Relaxed structures: In3AlN3P

In In3AlN3P, every N atom was replaced by As or Sb. Each began in the structure of In3AlN3P, and the atoms and the lattice relaxed within its symmetry.

In3AlAs3P (P3m1), relaxed in r2SCAN (VASP):
{"group": "P3m1", "cell": {"a": 4.194, "c": 13.821}, "sites": [["Al", "1a", 0, 0, 0.2494], ["As", "1a", 0, 0, 0.4274], ["As", "1c", "2/3", "1/3", 0.196], ["As", "1c", "2/3", "1/3", 0.6876], ["In", "1a", 0, 0, 0.7569], ["In", "1c", "2/3", "1/3", 0.0036], ["In", "1c", "2/3", "1/3", 0.497], ["P", "1a", 0, 0, 0.9421]]}

In3AlAs3P (P3m1), relaxed in PBEsol (VASP):
{"group": "P3m1", "cell": {"a": 4.184, "c": 13.775}, "sites": [["Al", "1a", 0, 0, 0.2488], ["As", "1a", 0, 0, 0.4277], ["As", "1c", "2/3", "1/3", 0.1955], ["As", "1c", "2/3", "1/3", 0.6879], ["In", "1a", 0, 0, 0.7572], ["In", "1c", "2/3", "1/3", 0.0032], ["In", "1c", "2/3", "1/3", 0.4973], ["P", "1a", 0, 0, 0.9423]]}

In3AlSb3P (P3m1), relaxed in PBEsol (VASP):
{"group": "P3m1", "cell": {"a": 4.421, "c": 14.58}, "sites": [["Al", "1a", 0, 0, 0.2453], ["In", "1a", 0, 0, 0.7676], ["In", "1c", "2/3", "1/3", 0.502], ["In", "1c", "2/3", "1/3", 0.9922], ["P", "1a", 0, 0, 0.9429], ["Sb", "1a", 0, 0, 0.4287], ["Sb", "1c", "2/3", "1/3", 0.187], ["Sb", "1c", "2/3", "1/3", 0.6942]]}
